Relaxed structures: BiRuO3

Films of BiRuO3 with (11-20) faces were cut to different thicknesses. Each has the bulk's composition, and bare surfaces. Indices refer to the conventional cell of the ordered crystal (R3c). The in-plane lattice was held at the bulk's, and all atoms relaxed.

The (11-20) surface of BiRuO3 (R3c), 5.8 Å film, relaxed in PBE:
20
Lattice="5.4082 0.0005 0 -0.797 7.8846 0 0 0 18.5248" pbc="T T F"
O 3.812 6.322 6.769
O 1.58 1.991 6.922
Bi 2.523 4.157 7.179
O 0.26 4.282 7.37
Bi 2.882 0.074 7.689
Ru -0.203 6.172 7.939
Ru 0.125 2.384 8.093
O -0.003 0.341 8.615
O 3.616 2.707 8.671
O 1.912 5.838 8.743
O 4.616 5.839 9.782
O 2.701 0.342 9.91
O 0.912 2.706 9.854
Ru 2.829 2.384 10.432
Ru 2.501 6.173 10.586
Bi 0.178 0.073 10.835
O 2.964 4.283 11.155
Bi -0.181 4.157 11.346
O 4.284 1.992 11.603
O 1.108 6.322 11.756

The (11-20) surface of BiRuO3 (R3c), 8.7 Å film, relaxed in PBE:
30
Lattice="5.4082 0.0005 0 -0.797 7.8846 0 0 0 21.4212" pbc="T T F"
O 1.779 2.118 6.88
O 3.462 6.434 6.871
O -0.124 4.142 7.306
Bi 2.628 4.311 7.535
Bi 3.27 0.519 7.69
Ru 0.179 2.292 7.914
Ru -0.388 5.983 7.96
O 0.597 0.13 8.342
O 3.802 2.913 9.093
O 1.39 5.44 9.067
O 4.153 6.045 9.742
O 1.033 2.383 9.754
O 3.192 0.308 9.995
Bi 0.279 0.247 10.63
Ru 2.808 2.225 10.72
Ru 2.409 6.167 10.701
Bi -0.12 4.189 10.792
O 2.794 4.25 11.426
O 4.552 2.103 11.679
O 0.634 6.326 11.667
O 3.403 6.856 12.329
O 1.788 1.497 12.355
O 0.199 4.073 13.079
Ru 0.01 2.041 13.461
Ru -0.22 6.235 13.507
Bi 2.871 4.461 13.731
Bi 3.027 0.369 13.886
O 0.274 0.199 14.115
O 1.38 6.06 14.541
O 3.861 2.492 14.55

The (11-20) surface of BiRuO3 (R3c), 11.6 Å film, relaxed in PBE:
40
Lattice="5.4082 0.0005 0 -0.797 7.8846 0 0 0 24.3175" pbc="T T F"
O 1.74 2.021 6.812
O 3.498 6.292 6.974
O -0.139 4.111 7.345
Bi 3.133 0.35 7.711
Bi 2.566 4.112 7.655
Ru 0.121 2.158 7.863
Ru -0.35 5.945 8.018
O 0.657 0.141 8.394
O 1.419 5.658 9.033
O 3.853 2.764 9.117
O 1.187 2.768 9.439
O 4.232 6.084 9.83
O 3.206 0.278 10.019
Bi 0.339 0.296 10.703
Ru 2.684 2.175 10.672
Ru 2.408 6.204 10.691
Bi -0.249 4.098 10.771
O 2.803 4.23 11.243
O 4.45 2.075 11.743
O 0.858 6.78 11.989
O 3.562 6.78 12.329
O 1.746 2.075 12.575
O 0.099 4.23 13.074
Bi 2.455 4.098 13.546
Bi 3.043 0.296 13.615
Ru -0.02 2.175 13.645
Ru -0.296 6.203 13.626
O 0.502 0.278 14.298
O 1.528 6.083 14.488
O 3.891 2.769 14.878
O 1.149 2.764 15.2
O 4.123 5.658 15.284
O 3.361 0.142 15.923
Ru 2.354 5.945 16.299
Ru 2.825 2.158 16.454
Bi 0.429 0.349 16.606
Bi -0.138 4.111 16.663
O 2.565 4.111 16.973
O 0.794 6.292 17.343
O 4.444 2.021 17.506
